Relaxed structures: Ba2CaReO6

Films of Ba2CaReO6 with (100) faces were cut to different thicknesses. Each has the bulk's composition, and bare surfaces. The in-plane lattice was held at the bulk's, and all atoms relaxed.

Ba2CaReO6 (I4/m), relaxed in r2SCAN:
{"group": "I4/m", "cell": {"a": 5.917, "c": 8.369}, "sites": [["Ba", "4d", 0, 0.5, 0.25], ["Ca", "2a", 0, 0, 0], ["O", "4e", 0, 0, 0.2714], ["O", "8h", 0.2256, 0.7684, 0.5], ["Re", "2b", 0, 0, 0.5]]}

The (100) surface of Ba2CaReO6 (I4/m), 5.9 Å film, relaxed in r2SCAN:
20
Lattice="5.9165 0 0 0 8.3689 0 0 0 18.6556" pbc="T T F"
O 1.492 0 6.853
O 4.425 0 6.853
Ca 2.958 4.184 7.767
Re 2.958 0 7.871
O 2.958 1.962 7.903
O 2.958 6.407 7.903
Ba 0 1.903 8.076
Ba 0 6.466 8.076
O 1.312 4.184 9.183
O 4.605 4.184 9.183
O 1.647 0 9.473
O 4.27 0 9.473
Ba 2.958 2.281 10.579
Ba 2.958 6.088 10.579
O 0 2.222 10.753
Re 0 4.184 10.785
O 0 6.147 10.753
Ca 0 0 10.889
O 1.467 4.184 11.803
O 4.45 4.184 11.803

The (100) surface of Ba2CaReO6 (I4/m), 5.9 Å film, relaxed in PBEsol:
20
Lattice="5.8787 0 0 0 8.3141 0 0 0 18.6556" pbc="T T F"
O 1.47 0 6.872
O 4.409 0 6.873
Ca 2.939 4.157 7.756
Re 2.939 0 7.899
O 2.939 1.955 7.92
O 2.939 6.359 7.92
Ba 0 1.877 8.096
Ba 0 6.437 8.096
O 1.302 4.157 9.165
O 4.576 4.157 9.165
O 1.637 0 9.491
O 4.242 0 9.491
Ba 2.939 2.28 10.559
Ba 2.939 6.034 10.559
O 0 2.202 10.736
O 0 6.112 10.736
Re 0 4.157 10.756
Ca 0 0 10.9
O 1.47 4.157 11.783
O 4.409 4.157 11.783

The (100) surface of Ba2CaReO6 (I4/m), 8.8 Å film, relaxed in r2SCAN:
30
Lattice="5.9165 0 0 0 8.3689 0 0 0 21.5949" pbc="T T F"
O 1.516 0 6.648
O 4.401 0 6.649
Re 2.958 0 7.703
O 2.958 1.938 7.822
O 2.958 6.431 7.822
Ca 2.959 4.184 7.945
Ba 0 1.87 7.99
Ba 0 6.499 7.99
O 1.625 0 9.232
O 4.291 0 9.232
O 1.344 4.184 9.374
O 4.581 4.184 9.366
Ca 0 0 10.797
Ba 2.958 2.002 10.797
O 0 2.277 10.797
Re 0 4.184 10.797
O 0 6.092 10.797
Ba 2.958 6.367 10.797
O 1.335 4.184 12.229
O 4.573 4.184 12.221
O 1.625 0 12.363
O 4.292 0 12.363
Ba 0 1.87 13.605
Ca 2.958 4.184 13.65
Ba 0 6.499 13.605
O 2.958 1.938 13.773
O 2.958 6.431 13.773
Re 2.958 0 13.892
O 1.516 0 14.946
O 4.4 0 14.947

The (100) surface of Ba2CaReO6 (I4/m), 8.8 Å film, relaxed in PBEsol:
30
Lattice="5.8787 0 0 0 8.3141 0 0 0 21.5949" pbc="T T F"
O 1.49 0 6.67
O 4.389 0 6.672
Re 2.939 0 7.727
O 2.939 1.931 7.847
O 2.939 6.383 7.847
Ba 0 1.845 8.021
Ca 2.94 4.157 7.957
Ba 0 6.469 8.021
O 1.615 0 9.249
O 4.263 0 9.25
O 1.344 4.157 9.39
O 4.546 4.157 9.378
Ca 0 0 10.797
Ba 2.939 1.986 10.797
O 0 2.242 10.797
Re 0 4.157 10.797
O 0 6.072 10.797
Ba 2.939 6.328 10.797
O 1.332 4.157 12.216
O 4.535 4.157 12.205
O 1.616 0 12.345
O 4.263 0 12.345
Ba 0 1.845 13.574
Ca 2.939 4.157 13.638
Ba 0 6.469 13.574
O 2.94 1.931 13.748
O 2.94 6.383 13.748
Re 2.94 0 13.868
O 1.49 0 14.923
O 4.389 0 14.924

The (100) surface of Ba2CaReO6 (I4/m), 11.8 Å film, relaxed in r2SCAN:
40
Lattice="5.9165 0 0 0 8.3689 0 0 0 24.5342" pbc="T T F"
O 1.517 0 6.69
O 4.4 0 6.691
Re 2.958 0 7.749
O 2.958 1.941 7.844
O 2.958 6.428 7.844
Ca 2.959 4.184 7.863
Ba 0 1.853 8.01
Ba 0 6.516 8.01
O 1.63 0 9.282
O 4.285 0 9.284
O 1.34 4.184 9.286
O 4.584 4.184 9.279
O 0 2.267 10.714
Re 0 4.184 10.702
O 0 6.102 10.714
Ba 2.958 2.032 10.757
Ba 2.958 6.337 10.757
Ca 0 0 10.904
O 1.361 4.184 12.045
O 4.55 4.184 12.039
O 1.597 0 12.49
O 4.325 0 12.495
Ca 2.958 4.184 13.63
Re 2.958 0 13.832
O 2.958 1.917 13.82
Ba 0 2.153 13.777
Ba 0 6.216 13.777
O 2.958 6.451 13.82
O 1.619 0 15.249
O 4.291 0 15.256
O 1.328 4.184 15.252
O 4.59 4.184 15.25
Ba 2.959 2.331 16.524
Ba 2.959 6.038 16.524
Ca 5.916 0 16.671
O 0 2.243 16.69
O 0 6.125 16.69
Re 0 4.184 16.786
O 1.441 4.184 17.844
O 4.474 4.184 17.843

The (100) surface of Ba2CaReO6 (I4/m), 11.8 Å film, relaxed in PBEsol:
40
Lattice="5.8787 0 0 0 8.3141 0 0 0 24.5342" pbc="T T F"
O 1.494 0 6.725
O 4.386 0 6.728
Re 2.939 0 7.79
O 2.939 1.933 7.884
Ca 2.94 4.157 7.878
O 2.939 6.381 7.884
Ba 5.878 1.83 8.056
Ba 5.878 6.484 8.056
O 1.619 0 9.316
O 4.257 0 9.319
O 1.338 4.157 9.293
O 4.554 4.157 9.28
O 0 2.238 10.721
Re 0 4.157 10.703
O 0 6.076 10.721
Ba 2.938 2.02 10.767
Ba 2.938 6.294 10.767
Ca 0 0 10.925
O 1.357 4.157 12.043
O 4.511 4.157 12.031
O 1.582 0 12.491
O 4.308 0 12.503
Ca 2.94 4.157 13.609
Re 2.939 0 13.831
O 2.94 1.919 13.813
Ba 0.001 2.137 13.767
Ba 0.001 6.177 13.767
O 2.94 6.395 13.813
O 1.601 0 15.241
O 1.321 4.157 15.218
O 4.561 4.157 15.215
O 4.264 0 15.255
Ba 2.94 2.327 16.478
Ba 2.94 5.987 16.478
O 0 2.224 16.65
O 0 6.09 16.65
Ca 5.878 0 16.657
Re 0.001 4.157 16.745
O 1.445 4.157 17.809
O 4.432 4.157 17.806
